Relaxed structures: Ti6N2O

Films of Ti6N2O with (10-10) faces were cut to different thicknesses. Each has the bulk's composition, and bare surfaces. Indices refer to the conventional cell of the ordered crystal (P-31m). On the hexagonal axes of the simpler crystal in which N and O aren't told apart, (10-10) is of the type {11-20}. The in-plane lattice was held at the bulk's, and all atoms relaxed.

Ti6N2O (P-31m), relaxed in PBEsol:
{"group": "P-31m", "cell": {"a": 5.142, "c": 4.723}, "sites": [["N", "2c", "1/3", "2/3", 0], ["O", "1a", 0, 0, 0], ["Ti", "6k", 0, 0.3371, 0.25]]}

Ti6N2O (P-31m), relaxed in r2SCAN+D3(BJ)-ATM:
{"group": "P-31m", "cell": {"a": 5.151, "c": 4.753}, "sites": [["N", "2c", "1/3", "2/3", 0], ["O", "1a", 0, 0, 0], ["Ti", "6k", 0, 0.3371, 0.2534]]}

The (10-10) surface of Ti6N2O (P-31m), 4.5 Å film, relaxed in r2SCAN:
9
Lattice="5.1673 0 0 0 4.7679 0 0 0 16.0021" pbc="T T F"
N 0 0 6.574
Ti 1.591 1.039 6.56
Ti 3.576 3.729 6.56
O 2.584 0 8.001
Ti 4.291 1.257 8.001
Ti 0.876 3.511 8.001
N 0 0 9.429
Ti 1.591 1.039 9.442
Ti 3.576 3.729 9.442

The (10-10) surface of Ti6N2O (P-31m), 4.5 Å film, relaxed in PBEsol:
9
Lattice="5.1417 0 0 0 4.723 0 0 0 16.0021" pbc="T T F"
N 0 0 6.566
Ti 1.588 1.033 6.579
Ti 3.553 3.69 6.579
O 2.571 0 8.001
Ti 4.271 1.234 8.001
Ti 0.871 3.489 8.001
N 0 0 9.436
Ti 1.588 1.033 9.423
Ti 3.553 3.69 9.423

The (10-10) surface of Ti6N2O (P-31m), 4.5 Å film, relaxed in r2SCAN+D3(BJ)-ATM:
9
Lattice="5.1511 0 0 0 4.7528 0 0 0 16.0021" pbc="T T F"
N 0 0 6.576
Ti 1.588 1.041 6.559
Ti 3.563 3.712 6.559
O 2.576 0 8.001
Ti 4.276 1.257 8.001
Ti 0.875 3.496 8.001
N 0 0 9.426
Ti 1.588 1.041 9.444
Ti 3.563 3.712 9.444

The (10-10) surface of Ti6N2O (P-31m), 8.9 Å film, relaxed in r2SCAN:
18
Lattice="5.1673 0 0 0 4.7679 0 0 0 20.455" pbc="T T F"
Ti 1.587 1.069 6.539
Ti 3.581 3.698 6.539
N 0 0 6.593
O 2.584 0 7.978
Ti 4.3 1.241 7.982
Ti 0.867 3.527 7.982
N 0 0 9.48
Ti 1.708 1.191 9.496
Ti 3.459 3.577 9.496
N 2.584 0 10.975
Ti 4.292 1.191 10.959
Ti 0.876 3.577 10.959
O 0 0 12.477
Ti 1.716 1.241 12.473
Ti 3.451 3.527 12.473
N 2.584 0 13.862
Ti 4.17 1.069 13.916
Ti 0.997 3.698 13.916

The (10-10) surface of Ti6N2O (P-31m), 8.9 Å film, relaxed in PBEsol:
18
Lattice="5.1417 0 0 0 4.723 0 0 0 20.455" pbc="T T F"
N 0 0 6.593
Ti 1.586 1.06 6.569
Ti 3.555 3.663 6.569
O 2.571 0 7.992
Ti 4.281 1.215 7.995
Ti 0.861 3.508 7.995
N 0 0 9.48
Ti 1.702 1.167 9.493
Ti 3.44 3.556 9.493
N 2.571 0 10.975
Ti 4.273 1.167 10.962
Ti 0.869 3.556 10.962
O 0 0 12.463
Ti 1.71 1.215 12.46
Ti 3.432 3.508 12.46
N 2.571 0 13.862
Ti 4.157 1.06 13.886
Ti 0.984 3.663 13.886

The (10-10) surface of Ti6N2O (P-31m), 8.9 Å film, relaxed in r2SCAN+D3(BJ)-ATM:
18
Lattice="5.1511 0 0 0 4.7528 0 0 0 20.455" pbc="T T F"
Ti 1.583 1.071 6.545
Ti 3.568 3.682 6.545
N 0 0 6.599
O 2.576 0 7.983
Ti 4.286 1.24 7.988
Ti 0.865 3.513 7.988
N 0 0 9.481
Ti 1.703 1.191 9.499
Ti 3.448 3.562 9.499
N 2.576 0 10.974
Ti 4.278 1.191 10.956
Ti 0.873 3.562 10.956
O 0 0 12.472
Ti 1.71 1.24 12.467
Ti 3.441 3.513 12.467
N 2.576 0 13.856
Ti 4.159 1.071 13.91
Ti 0.992 3.682 13.91

The (10-10) surface of Ti6N2O (P-31m), 13.4 Å film, relaxed in r2SCAN:
27
Lattice="5.1673 0 0 0 4.7679 0 0 0 24.9079" pbc="T T F"
Ti 1.586 1.072 6.529
Ti 3.581 3.696 6.529
N 0 0 6.585
O 2.584 0 7.961
Ti 4.3 1.243 7.973
Ti 0.867 3.525 7.973
N 0 0 9.472
Ti 1.704 1.182 9.493
Ti 3.463 3.586 9.493
Ti 4.295 1.219 10.948
Ti 0.872 3.549 10.948
N 2.584 0 10.964
O 0 0 12.454
Ti 1.737 1.201 12.454
Ti 3.43 3.567 12.454
N 2.584 0 13.944
Ti 4.295 1.219 13.96
Ti 0.872 3.549 13.96
N 0 0 15.436
Ti 1.704 1.182 15.415
Ti 3.463 3.586 15.415
O 2.584 0 16.947
Ti 4.3 1.243 16.934
Ti 0.867 3.525 16.934
N 0 0 18.323
Ti 1.586 1.072 18.379
Ti 3.581 3.696 18.379

The (10-10) surface of Ti6N2O (P-31m), 13.4 Å film, relaxed in PBEsol:
27
Lattice="5.1417 0 0 0 4.723 0 0 0 24.9079" pbc="T T F"
N 0 0 6.595
Ti 1.586 1.062 6.571
Ti 3.555 3.661 6.571
O 2.571 0 7.987
Ti 4.281 1.216 7.995
Ti 0.861 3.507 7.995
N 0 0 9.483
Ti 1.698 1.159 9.5
Ti 3.443 3.564 9.5
N 2.571 0 10.972
Ti 4.275 1.192 10.957
Ti 0.866 3.531 10.957
O 0 0 12.454
Ti 1.731 1.178 12.454
Ti 3.41 3.545 12.454
N 2.571 0 13.936
Ti 4.275 1.192 13.951
Ti 0.866 3.531 13.951
N 0 0 15.425
Ti 1.698 1.159 15.408
Ti 3.443 3.564 15.408
O 2.571 0 16.921
Ti 4.281 1.216 16.913
Ti 0.861 3.507 16.913
N 0 0 18.313
Ti 1.586 1.062 18.337
Ti 3.555 3.661 18.337

The (10-10) surface of Ti6N2O (P-31m), 13.4 Å film, relaxed in r2SCAN+D3(BJ)-ATM:
27
Lattice="5.1511 0 0 0 4.7528 0 0 0 24.9079" pbc="T T F"
Ti 1.583 1.073 6.542
Ti 3.568 3.68 6.542
N 0 0 6.599
O 2.576 0 7.973
Ti 4.285 1.241 7.987
Ti 0.866 3.511 7.987
N 0 0 9.48
Ti 1.7 1.182 9.502
Ti 3.452 3.571 9.502
N 2.576 0 10.969
Ti 4.282 1.217 10.954
Ti 0.869 3.536 10.954
O 0 0 12.454
Ti 1.731 1.201 12.454
Ti 3.42 3.552 12.454
N 2.576 0 13.939
Ti 4.282 1.217 13.954
Ti 0.869 3.536 13.954
N 0 0 15.427
Ti 1.7 1.182 15.406
Ti 3.452 3.571 15.406
O 2.576 0 16.935
Ti 4.285 1.241 16.921
Ti 0.866 3.511 16.921
N 0 0 18.309
Ti 1.583 1.073 18.366
Ti 3.568 3.68 18.366

The (10-10) surface of Ti6N2O (P-31m), 17.8 Å film, relaxed in r2SCAN:
36
Lattice="5.1673 0 0 0 4.7679 0 0 0 29.3608" pbc="T T F"
Ti 1.587 1.073 6.518
Ti 3.58 3.695 6.518
N 0 0 6.572
O 2.584 0 7.95
Ti 4.302 1.243 7.959
Ti 0.865 3.525 7.959
N 0 0 9.46
Ti 1.706 1.181 9.48
Ti 3.461 3.587 9.48
Ti 4.297 1.217 10.937
Ti 0.87 3.551 10.937
N 2.584 0 10.953
O 0 0 12.438
Ti 1.739 1.203 12.444
Ti 3.428 3.565 12.444
N 2.584 0 13.936
Ti 4.292 1.207 13.954
Ti 0.875 3.561 13.954
N 0 0 15.425
Ti 1.709 1.207 15.407
Ti 3.459 3.561 15.407
O 2.584 0 16.923
Ti 4.323 1.203 16.917
Ti 0.845 3.565 16.917
N 0 0 18.408
Ti 1.713 1.217 18.423
Ti 3.454 3.551 18.423
N 2.584 0 19.901
Ti 4.29 1.181 19.881
Ti 0.877 3.587 19.881
O 0 0 21.411
Ti 1.718 1.243 21.402
Ti 3.449 3.525 21.402
N 2.584 0 22.788
Ti 4.171 1.073 22.843
Ti 0.997 3.695 22.843

The (10-10) surface of Ti6N2O (P-31m), 17.8 Å film, relaxed in PBEsol:
36
Lattice="5.1417 0 0 0 4.723 0 0 0 29.3608" pbc="T T F"
N 0 0 6.595
Ti 1.587 1.062 6.57
Ti 3.554 3.661 6.57
O 2.571 0 7.987
Ti 4.282 1.217 7.993
Ti 0.86 3.506 7.993
N 0 0 9.483
Ti 1.7 1.159 9.499
Ti 3.442 3.564 9.499
N 2.571 0 10.972
Ti 4.277 1.191 10.958
Ti 0.865 3.532 10.958
O 0 0 12.449
Ti 1.732 1.179 12.454
Ti 3.41 3.544 12.454
N 2.571 0 13.94
Ti 4.272 1.182 13.957
Ti 0.869 3.541 13.957
N 0 0 15.421
Ti 1.701 1.182 15.404
Ti 3.44 3.541 15.404
O 2.571 0 16.912
Ti 4.303 1.179 16.907
Ti 0.839 3.544 16.907
N 0 0 18.389
Ti 1.706 1.191 18.403
Ti 3.436 3.532 18.403
N 2.571 0 19.878
Ti 4.271 1.159 19.862
Ti 0.871 3.564 19.862
O 0 0 21.374
Ti 1.711 1.217 21.368
Ti 3.431 3.506 21.368
N 2.571 0 22.765
Ti 4.158 1.062 22.791
Ti 0.984 3.661 22.791

The (10-10) surface of Ti6N2O (P-31m), 17.8 Å film, relaxed in r2SCAN+D3(BJ)-ATM:
36
Lattice="5.1511 0 0 0 4.7528 0 0 0 29.3608" pbc="T T F"
Ti 1.584 1.074 6.538
Ti 3.567 3.679 6.538
N 0 0 6.593
O 2.576 0 7.969
Ti 4.287 1.241 7.98
Ti 0.864 3.512 7.98
N 0 0 9.476
Ti 1.701 1.181 9.496
Ti 3.45 3.572 9.496
Ti 4.284 1.216 10.95
Ti 0.867 3.537 10.95
N 2.576 0 10.965
O 0 0 12.445
Ti 1.733 1.202 12.451
Ti 3.418 3.551 12.451
N 2.576 0 13.938
Ti 4.28 1.206 13.955
Ti 0.872 3.547 13.955
N 0 0 15.422
Ti 1.704 1.206 15.405
Ti 3.447 3.547 15.405
O 2.576 0 16.916
Ti 4.309 1.202 16.91
Ti 0.842 3.551 16.91
N 0 0 18.396
Ti 1.708 1.216 18.411
Ti 3.443 3.537 18.411
N 2.576 0 19.885
Ti 4.277 1.181 19.865
Ti 0.874 3.572 19.865
O 0 0 21.392
Ti 1.712 1.241 21.381
Ti 3.439 3.512 21.381
N 2.576 0 22.768
Ti 4.159 1.074 22.823
Ti 0.992 3.679 22.823
